VRuAgAu (Pmmm)

VRuAgAu was modelled from VRuPt2 (P4/mmm) by replacing 50% of the Pt by Au in an ordered pattern, then replacing Pt by Ag.

The geometry is from r2SCAN (our DFT code, 500 eV cutoff) under symmetry constraints. Values from PBEsol (our DFT code) and the machine-learned potential PET-OMat-S follow a separate relaxation.

Computing times, on virtual CPUs of a shared Intel Xeon server
Method | k-points | One run
r2SCAN (our DFT code) | 9×9×9 | 2.5 min on 1 CPU
r2SCAN (VASP) | 9×9×9 | not given
PBEsol (our DFT code) | 9×9×9 | 2 min on 1 CPU
r2SCAN (our DFT code, second run) | 9×9×9 | 2.4 min on 1 CPU
OFR2 (VASP) | 9×9×9 | not given
PET-OMat-S | n/a | under 1 s on 1 CPU
PBEsol+DMFT (w2dynamics) | 12×12×12 | not given
One run is the wall time to compute the 4-atom cell from scratch, at fixed geometry with those k-points, plus any analysis of its bands, orbitals and charges, which differs between methods. DMFT's k-points and times are for primitive cells, which can have fewer atoms, and one run covers its bands and all the iterations of its loop.

A machine-learned potential finds that this structure, once disturbed, distorts and gains at least 78 meV per atom. r2SCAN tends to overstate a metal's moments. Bulk VRuAgAu was computed with parallel spins. At its relaxed geometry under PBEsol, the lower of two antiparallel starts ends about 20 meV per magnetic atom higher, and no other order was tried. That test may not hold for r2SCAN, which finds much larger moments.

data_VRuAgAu
_symmetry_space_group_name_H-M 'Pmmm'
_symmetry_Int_Tables_number 47
_cell_length_a 3.772
_cell_length_b 3.839
_cell_length_c 4.278
_cell_angle_alpha 90
_cell_angle_beta 90
_cell_angle_gamma 90
loop_
_atom_site_label
_atom_site_fract_x
_atom_site_fract_y
_atom_site_fract_z
V1 0 0 0
Ru1 0.5 0.5 0
Au1 0.5 0 0.5
Ag1 0 0.5 0.5

Formation energy (eV/atom): PBEsol gives 0.189, PET-OMat-S gives 0.213
Spin moment per atom (μB): PBEsol gives 0.26
Volume per atom (Å³): PBEsol gives 14.91, PET-OMat-S gives 15.59
Bulk modulus (GPa): PBEsol gives 200, PET-OMat-S gives 159

The hybrid HSE06 in our DFT code has no result, as its electronic state failed the program's own checks. Dynamical mean-field theory (PBEsol+DMFT in w2dynamics; U = 4.7 eV and J = 0.62 eV on Ru d; U = 4.9 eV and J = 0.64 eV on V d) describes the paramagnet at 600 K. Such results depend on U and J. The paramagnet is a metal whose quasiparticles are damped, so its mass enhancement is rough. It has a mass enhancement of 2.1 and unscreened d moments of up to 1.2 μB.

At 0 K, r2SCAN finds no imaginary vibration at the zone centre, though PET-OMat-S finds it unstable, with imaginary vibration at the zone centre (down to 75i cm⁻¹). In r2SCAN it is unstable against its elements.